Relaxed structures from a DFT study of Hf on Li's site in LiNbO3 (R3c)

They can include metastable forms and reference structures, such as a clean host or a free molecule. Learned potentials proposed many of the starting structures, and made any amorphous part.

A periodic cell (HfLi15Nb16O48, charge +3), relaxed in r2SCAN:
80
Lattice="-5.1376 -8.8986 0 -10.2753 0 0 -5.1376 -2.9662 -9.2559" pbc="T T T"
Li -12.804 -7.369 -9.234
Li -7.764 -7.398 -9.233
Li -10.255 -3.021 -9.239
Nb -17.816 -10.338 -8.559
Nb -12.95 -10.26 -8.556
Nb -15.46 -6.086 -8.553
Nb -10.273 -5.929 -8.507
O -9.364 -10.645 -7.781
O -14.803 -4.363 -7.777
O -6.65 -2.793 -7.776
O -12.152 -8.826 -7.653
O -9.273 -7.302 -7.66
O -11.965 -6.121 -7.663
O -6.835 -6.109 -7.661
O -9.59 -4.379 -7.658
O -11.838 -2.856 -7.658
O -14.542 -10.542 -7.638
O -17.265 -8.825 -7.635
O -14.428 -7.327 -7.634
Li -10.249 -8.915 -6.984
Li -12.862 -4.46 -6.986
Li -7.705 -4.421 -6.987
Li -15.409 -8.899 -6.814
Nb -12.834 -7.395 -6.199
Nb -7.723 -7.415 -6.2
Nb -10.269 -2.978 -6.202
Nb -5.135 -2.963 -6.155
O -10.966 -10.309 -5.373
O -8.707 -8.796 -5.365
O -13.544 -5.858 -5.359
O -6.128 -4.34 -5.364
O -13.722 -3.138 -5.366
O -8.581 -3.14 -5.358
O -16.09 -10.335 -5.345
O -13.834 -8.765 -5.348
O -16.32 -7.594 -5.34
O -11.156 -7.578 -5.322
O -8.405 -5.863 -5.328
O -11.266 -4.351 -5.332
Li -12.862 -10.368 -4.652
Li -10.273 -5.931 -4.654
Li -17.961 -10.364 -4.646
Li -15.409 -5.954 -4.646
Nb -15.407 -8.896 -3.915
Nb -10.297 -8.859 -3.939
Nb -7.727 -4.486 -3.943
Nb -12.794 -4.444 -3.942
O -4.244 -4.617 -3.052
O -7.006 -2.909 -3.056
O -4.157 -1.369 -3.051
O -11.936 -9.078 -3.038
O -6.8 -9.094 -3.017
O -14.746 -7.363 -3.009
O -9.575 -7.352 -3.024
O -11.856 -5.823 -3.021
O -6.722 -5.792 -3.03
O -9.392 -4.617 -3.023
O -12.169 -2.92 -3.034
O -9.28 -1.346 -3.012
Li -12.866 -7.449 -2.323
Li -7.66 -7.423 -2.326
Li -5.134 -2.964 -2.317
Li -10.292 -2.925 -2.323
Nb -10.271 -5.928 -1.667
Nb -5.072 -5.807 -1.675
Nb -7.637 -1.601 -1.675
Nb -2.705 -1.482 -1.673
O -13.525 -8.848 -0.754
O -6.121 -7.29 -0.753
O -8.37 -8.844 -0.712
O -11.253 -7.304 -0.729
O -13.756 -6.125 -0.702
O -8.6 -6.09 -0.72
O -10.973 -4.398 -0.724
O -5.829 -4.375 -0.72
O -3.578 -2.857 -0.725
O -8.705 -2.82 -0.708
O -11.179 -1.656 -0.749
O -6.015 -1.668 -0.719
Hf -15.407 -8.898 -0.031

A periodic cell (HfLi15Nb16O48, charge +2, atomic moments summing to 0.9 μB), relaxed in r2SCAN:
80
Lattice="-5.1376 -8.8986 0 -10.2753 0 0 -5.1376 -2.9662 -9.2559" pbc="T T T"
Li -10.255 -3.001 -9.253
Li -7.746 -7.403 -9.234
Nb -17.8 -10.354 -8.582
Nb -12.944 -10.252 -8.562
Nb -15.433 -6.117 -8.615
Nb -10.267 -5.924 -8.513
O -9.379 -10.625 -7.77
O -6.665 -2.789 -7.774
O -12.14 -8.825 -7.654
O -9.276 -7.302 -7.671
O -11.956 -6.113 -7.664
O -6.826 -6.103 -7.65
O -9.577 -4.381 -7.657
O -14.82 -4.337 -7.746
O -11.832 -2.874 -7.654
O -14.541 -10.54 -7.645
O -17.281 -8.843 -7.612
O -14.403 -7.334 -7.645
Li -10.235 -8.921 -6.994
Li -12.879 -4.463 -7.007
Li -7.684 -4.419 -7.006
Li -15.408 -8.895 -6.829
Nb -12.841 -7.394 -6.208
Nb -7.685 -7.387 -6.25
Nb -10.264 -2.978 -6.207
Nb -5.11 -2.971 -6.167
O -10.976 -10.317 -5.376
O -13.829 -8.768 -5.351
O -13.542 -5.852 -5.365
O -13.705 -3.125 -5.357
O -8.574 -3.135 -5.366
O -16.083 -10.336 -5.347
O -8.705 -8.752 -5.335
O -16.3 -7.596 -5.347
O -11.162 -7.576 -5.33
O -8.42 -5.866 -5.331
O -11.254 -4.351 -5.329
O -6.115 -4.33 -5.348
Li -12.856 -10.373 -4.657
Li -17.956 -10.34 -4.658
Li -15.401 -5.951 -4.652
Li -10.268 -5.94 -4.672
Nb -10.27 -8.883 -3.987
Nb -7.712 -4.511 -3.979
Nb -15.405 -8.887 -3.916
Nb -12.787 -4.441 -3.938
O -4.237 -4.615 -3.051
O -4.151 -1.39 -3.059
O -11.938 -9.084 -3.038
O -6.803 -9.09 -3.028
O -14.729 -7.362 -3.013
O -9.598 -7.386 -2.997
O -11.859 -5.826 -3.034
O -6.708 -5.811 -3.039
O -9.391 -4.611 -3.027
O -12.152 -2.92 -3.03
O -7.034 -2.94 -3.011
O -9.283 -1.34 -3.019
Li -12.843 -7.458 -2.303
Li -7.66 -7.425 -2.336
Li -5.139 -2.972 -2.323
Li -10.271 -2.924 -2.323
Nb -10.231 -5.92 -1.72
Nb -5.073 -5.815 -1.673
Nb -7.598 -1.567 -1.715
Nb -2.703 -1.482 -1.675
O -6.114 -7.3 -0.754
O -11.188 -1.643 -0.755
O -13.532 -8.82 -0.746
O -8.374 -8.845 -0.719
O -11.268 -7.275 -0.703
O -13.763 -6.112 -0.7
O -8.576 -6.087 -0.728
O -10.99 -4.404 -0.714
O -5.827 -4.375 -0.723
O -3.567 -2.86 -0.726
O -8.722 -2.764 -0.686
O -5.995 -1.666 -0.718
Li -7.673 -4.378 -0.002
Hf -10.257 -0.007 -0.013

A periodic cell (HfLi37Nb38O114, charge +3), relaxed in r2SCAN:
190
Lattice="7.7065 10.3818 4.6279 12.8441 -1.4831 -4.6279 -5.1376 11.8649 -4.6279" pbc="T T T"
O 8.32 8.984 -7.816
O 6.189 10.549 -7.817
O 8.609 11.612 -7.816
Li 5.135 8.921 -6.979
Li 10.257 8.885 -6.978
Li 7.728 13.339 -6.978
Nb 10.301 5.936 -6.228
Nb 2.559 10.358 -6.228
Nb 7.706 10.382 -6.196
Nb 10.259 14.852 -6.228
O 12.15 3.033 -5.373
O 9.279 4.579 -5.364
O 6.806 5.749 -5.374
O 11.96 5.759 -5.354
O 4.451 7.471 -5.374
O 9.584 7.486 -5.398
O 1.574 9.01 -5.354
O 6.716 9.008 -5.404
O 11.855 9.018 -5.374
O -0.88 10.208 -5.372
O 4.259 10.204 -5.398
O 9.391 10.212 -5.404
O 1.894 11.921 -5.365
O 7.012 11.926 -5.404
O 12.169 11.92 -5.374
O 4.142 13.478 -5.375
O 9.275 13.456 -5.398
O 11.945 14.647 -5.364
O 6.812 14.658 -5.373
O 9.584 16.379 -5.354
O 11.848 17.905 -5.372
Li 10.274 3.006 -4.643
Li 2.565 7.41 -4.623
Li 7.706 7.41 -4.633
Li 12.851 7.417 -4.623
Li 0.034 11.847 -4.643
Li 5.132 11.869 -4.633
Li 10.281 11.869 -4.633
Li 7.702 16.321 -4.623
Li 12.81 16.294 -4.643
Nb 10.154 0.117 -3.974
Nb -2.407 13.395 -3.974
Nb 15.371 17.634 -3.974
Nb 7.725 4.456 -3.937
Nb 12.854 4.452 -3.913
Nb -0.004 8.888 -3.913
Nb 5.121 8.899 -3.929
Nb 10.281 8.885 -3.929
Nb 2.564 13.328 -3.937
Nb 7.714 13.361 -3.929
Nb 12.828 13.361 -3.937
Nb 10.266 17.805 -3.913
O 5.816 1.543 -3.061
O 10.97 1.549 -3.066
O 3.546 3.081 -3.056
O 8.7 3.083 -3.065
O 13.852 3.074 -3.063
O 6.02 4.269 -3.06
O 11.17 4.268 -3.054
O 3.249 5.985 -3.058
O 8.391 5.989 -3.059
O 6.132 7.543 -3.071
O 11.275 7.533 -3.057
O -1.696 8.713 -3.063
O 3.454 8.716 -3.057
O 8.598 8.718 -3.073
O 13.742 8.72 -3.059
O 0.68 10.439 -3.054
O 5.819 10.441 -3.073
O 10.952 10.438 -3.071
O 16.108 10.43 -3.056
O -1.575 11.972 -3.066
O 3.56 11.985 -3.059
O 8.701 11.986 -3.073
O 13.843 11.979 -3.059
O 0.888 13.171 -3.065
O 6.034 13.164 -3.072
O 11.167 13.171 -3.059
O 16.305 13.164 -3.061
O 3.255 14.898 -3.059
O 8.389 14.896 -3.057
O 13.53 14.891 -3.065
O 0.997 16.438 -3.061
O 6.127 16.44 -3.059
O 11.268 16.438 -3.054
O 3.463 17.634 -3.056
O 13.723 17.625 -3.066
O 10.962 19.358 -3.063
O 8.575 -0.148 -3.042
O 13.531 5.99 -3.049
O 0.99 7.533 -3.05
O -1.847 14.894 -3.042
O 16.39 16.399 -3.042
O 8.596 17.622 -3.05
Li 7.683 1.504 -2.291
Li 10.278 5.939 -2.327
Li 15.382 5.911 -2.32
Li -0.003 5.97 -2.321
Li 5.14 5.951 -2.321
Li 2.573 10.376 -2.327
Li 7.706 10.382 -2.336
Li 12.827 10.375 -2.321
Li 0.029 14.841 -2.291
Li 5.152 14.82 -2.321
Li 10.268 14.831 -2.327
Li 15.406 14.801 -2.291
Li 7.741 19.265 -2.321
Nb 5.166 3.009 -1.656
Nb 0.057 3.089 -1.709
Nb 17.845 7.404 -1.709
Nb 15.362 11.868 -1.655
Nb 2.591 16.268 -1.656
Nb 5.215 20.651 -1.71
Nb 10.282 2.964 -1.619
Nb 2.565 7.414 -1.607
Nb 7.703 7.42 -1.623
Nb 12.847 7.413 -1.607
Nb -0.006 11.859 -1.619
Nb 5.143 11.865 -1.623
Nb 10.272 11.86 -1.623
Nb 7.707 16.318 -1.607
Nb 12.842 16.322 -1.619
O 1.868 0.045 -0.787
O 4.141 1.589 -0.762
O 6.703 6.057 -0.751
O 7.019 8.961 -0.755
O 9.281 10.497 -0.755
O 19.578 10.493 -0.788
O 6.819 11.689 -0.755
O 11.953 11.677 -0.751
O 17.104 11.693 -0.762
O 4.462 13.413 -0.751
O 1.873 17.866 -0.762
O 1.673 20.608 -0.787
O 1.655 2.778 -0.736
O 6.804 2.788 -0.746
O 4.442 4.499 -0.742
O 9.579 4.514 -0.741
O 1.563 6.049 -0.745
O 11.849 6.052 -0.744
O 4.241 7.231 -0.74
O 9.38 7.239 -0.745
O 14.53 7.23 -0.745
O 17.317 8.945 -0.737
O 1.884 8.959 -0.744
O 12.168 8.957 -0.741
O 4.147 10.504 -0.745
O 14.433 10.497 -0.742
O 1.687 11.695 -0.74
O 9.591 13.403 -0.745
O 14.734 13.398 -0.747
O 11.852 14.938 -0.741
O 1.579 14.96 -0.747
O 6.709 14.959 -0.741
O 9.384 16.137 -0.744
O 4.243 16.151 -0.741
O 7.024 17.869 -0.745
O 4.145 19.425 -0.737
Li 2.559 4.476 0.004
Li 7.686 4.455 -0.016
Li 5.142 8.897 -0.046
Li 10.275 8.904 -0.047
Li 15.395 8.879 0.004
Li 7.702 13.347 -0.047
Li 12.85 13.329 -0.016
Li 2.583 13.364 -0.016
Li 5.164 17.793 0.004
Nb 5.133 5.93 0.694
Nb 10.253 5.888 0.66
Nb 2.54 10.423 0.66
Nb 7.706 10.382 0.671
Nb 12.847 10.38 0.694
Nb 5.137 14.836 0.694
Nb 10.324 14.834 0.66
O 3.458 5.746 1.579
O 5.814 7.476 1.569
O 10.979 7.468 1.559
O 3.546 9.005 1.559
O 8.694 9.031 1.579
O 13.844 9.022 1.579
O 6.042 10.202 1.578
O 11.168 10.195 1.569
O 8.382 11.912 1.579
O 6.136 13.473 1.569
O 8.593 14.672 1.559
O 5.815 16.378 1.579
Li 7.687 7.435 2.267
Li 10.269 11.838 2.267
Li 5.163 11.872 2.266
Hf 7.707 10.382 4.583

A periodic cell (HfLi37Nb38O114, charge +2, atomic moments summing to 0.9 μB), relaxed in r2SCAN:
190
Lattice="7.7065 10.3818 4.6279 12.8441 -1.4831 -4.6279 -5.1376 11.8649 -4.6279" pbc="T T T"
O 8.293 9.01 -7.759
O 6.176 10.559 -7.794
O 8.613 11.629 -7.795
Li 5.15 8.915 -6.99
Li 10.238 8.874 -6.985
Li 7.731 13.321 -6.975
Nb 10.301 5.922 -6.228
Nb 2.566 10.346 -6.232
Nb 7.717 10.354 -6.181
Nb 10.27 14.838 -6.23
O 12.152 3.033 -5.369
O 6.82 5.739 -5.361
O 11.967 5.752 -5.354
O 9.59 7.473 -5.388
O 1.586 8.997 -5.353
O 6.719 8.998 -5.369
O 11.862 9.002 -5.367
O -0.862 10.2 -5.363
O 4.261 10.195 -5.386
O 9.404 10.206 -5.381
O 1.894 11.905 -5.365
O 7.018 11.926 -5.409
O 12.165 11.9 -5.376
O 4.146 13.458 -5.371
O 9.282 13.451 -5.393
O 11.946 14.642 -5.353
O 6.816 14.653 -5.368
O 9.582 16.369 -5.36
O 11.845 17.893 -5.371
O 9.29 4.568 -5.347
O 4.444 7.472 -5.346
Li 10.285 3.004 -4.644
Li 2.566 7.401 -4.615
Li 7.714 7.397 -4.616
Li 12.856 7.405 -4.619
Li 0.045 11.835 -4.644
Li 5.145 11.855 -4.635
Li 10.289 11.865 -4.624
Li 7.704 16.307 -4.621
Li 12.81 16.296 -4.625
Nb 10.16 0.114 -3.974
Nb -2.415 13.388 -3.968
Nb 15.42 17.598 -4.016
Nb 7.727 4.449 -3.929
Nb 12.85 4.44 -3.914
Nb 0.003 8.881 -3.916
Nb 5.122 8.888 -3.92
Nb 10.289 8.877 -3.926
Nb 2.572 13.311 -3.935
Nb 7.715 13.345 -3.937
Nb 12.856 13.354 -3.942
Nb 10.266 17.786 -3.914
O 5.823 1.539 -3.061
O 10.972 1.556 -3.068
O 3.559 3.077 -3.058
O 8.699 3.075 -3.059
O 13.854 3.071 -3.059
O 6.031 4.267 -3.051
O 3.256 5.988 -3.053
O 8.399 5.982 -3.05
O 6.136 7.537 -3.056
O 11.275 7.52 -3.054
O -1.684 8.704 -3.055
O 8.606 8.712 -3.061
O 13.744 8.717 -3.058
O 5.827 10.433 -3.066
O 10.963 10.42 -3.064
O 16.126 10.422 -3.056
O -1.573 11.96 -3.061
O 3.562 11.965 -3.053
O 8.706 11.971 -3.074
O 13.851 11.958 -3.06
O 0.893 13.15 -3.065
O 11.178 13.148 -3.068
O 6.038 13.151 -3.069
O 16.307 13.159 -3.064
O 3.259 14.863 -3.051
O 8.403 14.874 -3.059
O 0.993 16.419 -3.068
O 6.142 16.406 -3.071
O 11.263 16.426 -3.055
O 8.592 17.616 -3.054
O 10.96 19.348 -3.065
O 8.579 -0.155 -3.039
O 11.169 4.267 -3.049
O 13.53 5.98 -3.047
O 1 7.528 -3.047
O 3.458 8.721 -3.039
O 0.691 10.423 -3.049
O -1.842 14.893 -3.035
O 13.535 14.867 -3.044
O 16.41 16.376 -3.026
O 3.454 17.604 -3.048
O 13.713 17.608 -3.04
Li 7.684 1.492 -2.283
Li 5.149 5.95 -2.316
Li 10.28 5.932 -2.323
Li 15.375 5.903 -2.323
Li 0.015 5.966 -2.329
Li 2.574 10.366 -2.324
Li 7.712 10.374 -2.328
Li 12.83 10.364 -2.321
Li 0.04 14.826 -2.284
Li 5.158 14.8 -2.326
Li 10.29 14.818 -2.333
Li 15.414 14.792 -2.282
Li 7.74 19.245 -2.316
Nb 5.169 2.995 -1.653
Nb 0.082 3.096 -1.712
Nb 17.845 7.396 -1.704
Nb 15.366 11.861 -1.653
Nb 2.598 16.272 -1.667
Nb 5.24 20.683 -1.714
Nb 10.283 2.953 -1.614
Nb 2.571 7.41 -1.604
Nb 7.707 7.415 -1.611
Nb 12.854 7.405 -1.611
Nb -0.009 11.848 -1.62
Nb 5.149 11.854 -1.621
Nb 10.281 11.86 -1.629
Nb 7.707 16.301 -1.614
Nb 12.883 16.372 -1.645
O 1.858 0.082 -0.77
O 4.151 1.584 -0.762
O 7.02 8.956 -0.753
O 9.287 10.495 -0.757
O 19.594 10.491 -0.777
O 6.826 11.688 -0.753
O 11.962 11.667 -0.752
O 17.113 11.69 -0.774
O 4.465 13.402 -0.751
O 9.597 13.394 -0.75
O 1.562 14.935 -0.754
O 1.846 17.83 -0.752
O 1.662 20.601 -0.78
O 1.673 2.798 -0.73
O 6.809 2.775 -0.744
O 4.452 4.495 -0.742
O 9.564 4.487 -0.743
O 1.57 6.045 -0.74
O 6.712 6.052 -0.744
O 11.855 6.051 -0.734
O 4.248 7.228 -0.736
O 9.383 7.233 -0.735
O 14.534 7.224 -0.749
O 1.883 8.948 -0.741
O 12.167 8.945 -0.734
O 17.318 8.939 -0.736
O 4.154 10.491 -0.743
O 14.447 10.48 -0.745
O 1.689 11.687 -0.74
O 14.739 13.392 -0.75
O 6.713 14.94 -0.746
O 11.852 14.956 -0.748
O 4.243 16.142 -0.736
O 9.382 16.134 -0.745
O 7.031 17.848 -0.736
O 4.12 19.471 -0.674
Li 5.149 8.891 -0.052
Li 10.277 8.903 -0.055
Li 7.72 13.341 -0.055
Li 7.686 4.438 -0.014
Li 2.57 4.483 0.007
Li 15.396 8.859 0.005
Li 12.852 13.338 -0.039
Li 2.583 13.367 -0.05
Li 5.175 17.794 -0.004
Nb 10.369 14.842 0.634
Nb 5.139 5.921 0.699
Nb 10.268 5.868 0.658
Nb 2.545 10.421 0.661
Nb 7.712 10.38 0.678
Nb 12.857 10.375 0.687
Nb 5.142 14.831 0.698
O 8.617 14.662 1.549
O 3.46 5.747 1.577
O 10.941 7.407 1.628
O 5.823 7.466 1.573
O 3.545 8.996 1.554
O 8.7 9.031 1.587
O 13.841 9.012 1.579
O 6.044 10.199 1.575
O 11.175 10.196 1.57
O 8.394 11.911 1.578
O 6.138 13.467 1.572
O 5.832 16.366 1.583
Li 7.706 7.418 2.265
Li 10.284 11.841 2.268
Li 5.174 11.874 2.268
Hf 7.709 10.363 4.611

A periodic cell (HfLi15Nb16O48, charge +3), relaxed in HSE06:
80
Lattice="-5.1376 -8.8986 0 -10.2753 0 0 -5.1376 -2.9662 -9.2559" pbc="T T T"
Nb -17.823 -10.341 -8.553
Nb -12.944 -10.265 -8.55
Nb -15.458 -6.079 -8.548
Nb -10.273 -5.929 -8.503
O -9.331 -10.669 -7.778
O -14.84 -4.38 -7.776
O -6.646 -2.752 -7.774
O -9.262 -7.244 -7.651
O -11.92 -6.159 -7.655
O -6.791 -6.152 -7.654
O -11.824 -2.799 -7.653
O -14.492 -10.581 -7.632
O -17.321 -8.852 -7.628
O -12.209 -8.843 -7.648
O -14.421 -7.265 -7.628
O -9.644 -4.4 -7.649
Li -10.253 -8.907 -7.006
Li -12.855 -4.46 -7.009
Li -7.708 -4.428 -7.009
Li -15.407 -8.899 -6.839
Nb -12.835 -7.397 -6.192
Nb -7.722 -7.413 -6.193
Nb -10.269 -2.977 -6.194
Nb -5.136 -2.963 -6.169
O -10.913 -10.333 -5.365
O -8.717 -8.737 -5.352
O -6.138 -4.283 -5.358
O -13.77 -3.174 -5.356
O -16.039 -10.352 -5.341
O -13.845 -8.714 -5.343
O -16.361 -7.629 -5.333
O -11.2 -7.615 -5.311
O -13.488 -5.879 -5.348
O -8.352 -5.883 -5.319
O -11.278 -4.294 -5.321
O -8.628 -3.177 -5.343
Li -17.962 -10.364 -4.674
Li -12.86 -10.37 -4.68
Li -15.407 -5.95 -4.675
Li -10.273 -5.93 -4.683
Nb -15.408 -8.894 -3.909
Nb -10.299 -8.857 -3.932
Nb -7.725 -4.488 -3.934
Nb -12.792 -4.441 -3.934
O -11.893 -9.116 -3.032
O -6.76 -9.125 -3.013
O -14.791 -7.383 -3.005
O -9.635 -7.371 -3.013
O -11.841 -5.763 -3.012
O -6.711 -5.74 -3.025
O -9.347 -4.663 -3.014
O -4.205 -4.66 -3.041
O -12.219 -2.939 -3.029
O -7.062 -2.925 -3.043
O -9.273 -1.296 -3.007
O -4.139 -1.314 -3.039
Li -12.863 -7.451 -2.353
Li -7.659 -7.421 -2.355
Li -10.292 -2.925 -2.353
Li -5.133 -2.964 -2.346
Nb -10.273 -5.927 -1.658
Nb -5.065 -5.809 -1.667
Nb -7.641 -1.605 -1.668
Nb -2.707 -1.475 -1.665
O -13.492 -8.865 -0.749
O -8.329 -8.862 -0.715
O -6.126 -7.255 -0.747
O -11.274 -7.246 -0.721
O -13.793 -6.152 -0.704
O -8.641 -6.135 -0.711
O -10.914 -4.409 -0.718
O -5.774 -4.397 -0.715
O -8.711 -2.777 -0.713
O -3.586 -2.799 -0.719
O -11.209 -1.675 -0.741
O -6.062 -1.704 -0.711
Hf -15.407 -8.895 -0.04
Li -7.661 -4.404 -0.002
Li -2.626 -4.426 -0.002
Li -5.123 -0.056 -0.006

A periodic cell (HfLi15Nb16O48, charge +2, net moment 1 μB), relaxed in HSE06:
80
Lattice="-5.1376 -8.8986 0 -10.2753 0 0 -5.1376 -2.9662 -9.2559" pbc="T T T"
Li -7.749 -7.391 -9.241
Nb -17.786 -10.352 -8.572
Nb -12.947 -10.255 -8.554
Nb -15.469 -6.113 -8.603
Nb -10.273 -5.925 -8.507
O -9.351 -10.659 -7.771
O -14.855 -4.361 -7.75
O -6.67 -2.753 -7.776
O -9.275 -7.244 -7.654
O -11.918 -6.15 -7.654
O -14.495 -10.576 -7.631
O -17.332 -8.858 -7.6
O -12.203 -8.84 -7.643
O -14.404 -7.259 -7.64
O -6.806 -6.147 -7.628
O -9.636 -4.403 -7.645
O -11.823 -2.822 -7.629
Li -10.236 -8.925 -7.006
Li -12.879 -4.462 -7.024
Li -7.691 -4.426 -7.028
Li -15.409 -8.89 -6.852
Nb -12.843 -7.392 -6.201
Nb -7.698 -7.397 -6.226
Nb -10.273 -2.974 -6.198
Nb -5.117 -2.976 -6.189
O -10.922 -10.348 -5.379
O -6.131 -4.282 -5.357
O -8.623 -3.168 -5.35
O -16.039 -10.351 -5.338
O -13.851 -8.71 -5.348
O -8.73 -8.716 -5.346
O -16.356 -7.629 -5.327
O -11.211 -7.612 -5.312
O -13.489 -5.875 -5.348
O -8.361 -5.887 -5.32
O -11.268 -4.296 -5.311
O -13.761 -3.169 -5.343
Li -12.851 -10.362 -4.689
Li -17.966 -10.344 -4.694
Li -15.405 -5.945 -4.671
Li -10.267 -5.941 -4.686
Nb -10.281 -8.875 -3.964
Nb -7.715 -4.496 -3.965
Nb -15.408 -8.889 -3.908
Nb -12.788 -4.438 -3.929
O -4.13 -1.34 -3.05
O -11.904 -9.129 -3.042
O -6.765 -9.119 -3.019
O -14.78 -7.382 -3.005
O -9.64 -7.428 -3.003
O -11.84 -5.77 -3.022
O -6.706 -5.744 -3.031
O -4.202 -4.663 -3.037
O -9.338 -4.649 -3.043
O -12.204 -2.945 -3.018
O -7.07 -2.926 -3.014
O -9.28 -1.296 -3.015
Li -7.662 -7.416 -2.359
Li -10.276 -2.925 -2.352
Li -12.832 -7.46 -2.332
Li -5.134 -2.973 -2.347
Nb -10.227 -5.912 -1.72
Nb -5.067 -5.814 -1.658
Nb -7.62 -1.59 -1.693
Nb -2.71 -1.471 -1.665
O -13.502 -8.855 -0.748
O -8.347 -8.864 -0.722
O -6.12 -7.266 -0.743
O -11.322 -7.246 -0.672
O -13.808 -6.134 -0.692
O -8.613 -6.139 -0.716
O -10.938 -4.382 -0.664
O -5.781 -4.391 -0.718
O -3.585 -2.8 -0.717
O -8.723 -2.742 -0.704
O -11.221 -1.657 -0.736
O -6.056 -1.697 -0.707
Li -7.671 -4.391 -0.012
Hf -10.254 -0.003 -0.009
Li -5.139 -0.029 -0.017

A periodic cell (HfLi15Nb16O48, charge +3), relaxed in DD-RSH-CAM:
80
Lattice="-5.1376 -8.8986 0 -10.2753 0 0 -5.1376 -2.9662 -9.2559" pbc="T T T"
Nb -17.827 -10.342 -8.558
Nb -12.944 -10.267 -8.555
Nb -15.457 -6.076 -8.553
Nb -10.273 -5.93 -8.503
O -9.326 -10.69 -7.787
O -14.861 -4.375 -7.786
O -6.63 -2.736 -7.784
O -11.905 -6.175 -7.652
O -6.775 -6.171 -7.655
O -11.816 -2.776 -7.653
O -14.473 -10.598 -7.631
O -17.346 -8.861 -7.627
O -12.233 -8.847 -7.649
O -14.416 -7.239 -7.627
O -9.255 -7.223 -7.648
O -9.666 -4.405 -7.647
Li -10.256 -8.903 -7.011
Li -12.851 -4.459 -7.015
Li -7.71 -4.432 -7.015
Li -15.407 -8.898 -6.842
Nb -12.836 -7.397 -6.192
Nb -7.722 -7.413 -6.192
Nb -10.268 -2.976 -6.194
Nb -5.137 -2.964 -6.166
O -10.891 -10.338 -5.362
O -6.146 -4.262 -5.355
O -13.785 -3.19 -5.353
O -16.019 -10.354 -5.341
O -13.852 -8.695 -5.342
O -8.725 -8.715 -5.347
O -16.373 -7.645 -5.334
O -11.213 -7.632 -5.307
O -13.465 -5.884 -5.343
O -8.331 -5.887 -5.314
O -11.285 -4.273 -5.316
O -8.643 -3.195 -5.339
Li -17.961 -10.361 -4.681
Li -12.862 -10.371 -4.686
Li -15.405 -5.951 -4.682
Li -10.273 -5.93 -4.692
Nb -15.409 -8.895 -3.91
Nb -10.299 -8.858 -3.928
Nb -7.723 -4.488 -3.931
Nb -12.793 -4.441 -3.93
O -11.881 -9.131 -3.03
O -6.745 -9.136 -3.011
O -14.81 -7.39 -3.004
O -9.659 -7.373 -3.009
O -11.831 -5.741 -3.008
O -6.703 -5.722 -3.023
O -9.332 -4.682 -3.01
O -4.193 -4.681 -3.032
O -12.239 -2.941 -3.026
O -7.086 -2.926 -3.034
O -9.27 -1.277 -3.006
O -4.128 -1.293 -3.031
Li -12.865 -7.454 -2.359
Li -7.655 -7.421 -2.361
Li -5.133 -2.963 -2.352
Li -10.294 -2.92 -2.359
Nb -10.273 -5.926 -1.656
Nb -5.065 -5.817 -1.666
Nb -7.647 -1.6 -1.667
Nb -2.699 -1.472 -1.664
O -13.496 -8.872 -0.743
O -8.311 -8.868 -0.716
O -6.118 -7.256 -0.74
O -11.286 -7.224 -0.718
O -13.807 -6.166 -0.706
O -8.654 -6.156 -0.709
O -10.889 -4.409 -0.715
O -5.751 -4.405 -0.713
O -8.715 -2.757 -0.714
O -3.591 -2.776 -0.717
O -11.212 -1.667 -0.735
O -6.08 -1.719 -0.71
Hf -15.407 -8.895 -0.045
Li -7.656 -4.402 -0.009
Li -2.63 -4.423 -0.009
Li -5.124 -0.06 -0.012

A periodic cell (HfLi15Nb16O48, charge +2, net moment 1 μB), relaxed in DD-RSH-CAM:
80
Lattice="-5.1376 -8.8986 0 -10.2753 0 0 -5.1376 -2.9662 -9.2559" pbc="T T T"
Li -7.754 -7.387 -9.247
Nb -17.782 -10.346 -8.575
Nb -12.949 -10.258 -8.559
Nb -15.482 -6.117 -8.596
Nb -10.273 -5.926 -8.503
O -9.344 -10.688 -7.781
O -14.872 -4.354 -7.771
O -6.655 -2.737 -7.788
O -9.267 -7.225 -7.651
O -11.906 -6.167 -7.651
O -14.481 -10.592 -7.631
O -17.348 -8.859 -7.601
O -12.229 -8.846 -7.642
O -14.402 -7.236 -7.63
O -6.794 -6.159 -7.622
O -9.659 -4.406 -7.644
O -11.819 -2.798 -7.62
Li -10.237 -8.928 -7.018
Li -12.876 -4.461 -7.031
Li -7.694 -4.426 -7.037
Li -15.409 -8.891 -6.849
Nb -12.844 -7.391 -6.199
Nb -7.706 -7.405 -6.211
Nb -10.272 -2.975 -6.195
Nb -5.114 -2.976 -6.183
O -10.897 -10.349 -5.382
O -8.735 -8.711 -5.356
O -6.137 -4.267 -5.365
O -8.631 -3.181 -5.356
O -16.018 -10.354 -5.335
O -13.86 -8.692 -5.345
O -16.372 -7.644 -5.322
O -11.223 -7.631 -5.311
O -13.465 -5.878 -5.341
O -8.335 -5.889 -5.318
O -11.276 -4.275 -5.306
O -13.772 -3.19 -5.34
Li -12.848 -10.359 -4.699
Li -17.964 -10.348 -4.697
Li -15.404 -5.944 -4.675
Li -10.265 -5.939 -4.701
Nb -10.284 -8.874 -3.953
Nb -7.715 -4.482 -3.954
Nb -15.408 -8.891 -3.905
Nb -12.786 -4.439 -3.923
O -9.323 -4.64 -3.06
O -11.889 -9.144 -3.042
O -6.75 -9.132 -3.015
O -14.802 -7.39 -3
O -9.64 -7.431 -3.021
O -11.825 -5.753 -3.018
O -6.701 -5.72 -3.03
O -4.186 -4.683 -3.03
O -12.226 -2.947 -3.015
O -7.073 -2.921 -3.025
O -9.276 -1.28 -3.011
O -4.121 -1.321 -3.045
Li -7.654 -7.413 -2.362
Li -5.129 -2.973 -2.352
Li -10.285 -2.917 -2.352
Li -12.832 -7.465 -2.331
Nb -10.227 -5.918 -1.719
Nb -5.07 -5.819 -1.656
Nb -7.631 -1.592 -1.683
Nb -2.704 -1.467 -1.661
O -13.497 -8.871 -0.744
O -8.333 -8.868 -0.723
O -11.339 -7.254 -0.669
O -6.117 -7.256 -0.739
O -8.625 -6.153 -0.711
O -13.826 -6.149 -0.688
O -10.934 -4.36 -0.653
O -5.76 -4.396 -0.714
O -3.594 -2.777 -0.713
O -8.723 -2.733 -0.714
O -6.076 -1.714 -0.703
O -11.232 -1.648 -0.728
Hf -15.393 -8.896 -0.024
Li -7.667 -4.394 -0.013
Li -5.145 -0.036 -0.022
